Crystal record: Sn6S5Se (Amm2)

The starting structure is that of SnS (Cmcm), with 1/6 of the S replaced by Se in one ordered arrangement.

How was it computed?
rev-vdW-DF2: plane-wave DFT (VASP), gave the structure
PBEsol: plane-wave DFT (GPAW), at the rev-vdW-DF2 geometry

Computing times, on virtual CPUs of a shared server
Method | k-points | One run
rev-vdW-DF2 (VASP) | 2×6×6 | not given
PBEsol (GPAW) | 2×6×6 | 6.2 min on 2 CPUs
One run is the wall time to compute the 12-atom cell from scratch, at fixed geometry with those k-points, plus any analysis of its bands, orbitals and charges, which differs between methods.

A machine-learned potential finds that this structure, once disturbed, distorts and gains at least 7 meV per atom. The formation energy's elemental references include the S8 molecule.

What does the calculation predict?
Band gap (eV): rev-vdW-DF2 gives 0.19, PBEsol gives 0.10
Formation energy (eV/atom): rev-vdW-DF2 gives −0.565
Volume per atom (Å³): rev-vdW-DF2 gives 24.61

The rev-vdW-DF2 gap is so narrow that the bands may be crossed or inverted.

Where are the atoms?
{"space_group": "Amm2 (No. 38)", "abc_angstrom": [12.405, 4.114, 11.575], "angles": [90, 90, 90], "sites": [["S", "2b", 0.5, 0, 0.3538], ["S", "4c", 0.3367, 0, 0.6509], ["S", "4c", 0.1682, 0, 0.3508], ["Se", "2a", 0, 0, 0.6366], ["Sn", "2b", 0.5, 0, 0.1286], ["Sn", "4c", 0.334, 0, 0.876], ["Sn", "4c", 0.1744, 0, 0.1259], ["Sn", "2a", 0, 0, 0.8737]]}